Relaxed structures: Cd5SSeTe3

In Cd5SSeTe3, every Cd atom was replaced by Mg, Ge or Pb. Each began in the structure of Cd5SSeTe3, and the atoms and the lattice relaxed within its symmetry.

Pb5SSeTe3 (R3m), unstable to distortion according to a learned potential, relaxed in PBEsol (VASP):
{"group": "R3m", "cell": {"a": 4.312, "c": 73.976}, "sites": [["Pb", "3a", 0, 0, 0.0048], ["Pb", "3a", 0, 0, 0.2045], ["Pb", "3a", 0, 0, 0.3983], ["Pb", "3a", 0, 0, 0.6017], ["Pb", "3a", 0, 0, 0.8011], ["S", "3a", 0, 0, 0.0486], ["Se", "3a", 0, 0, 0.2493], ["Te", "3a", 0, 0, 0.4449], ["Te", "3a", 0, 0, 0.6485], ["Te", "3a", 0, 0, 0.8483]]}
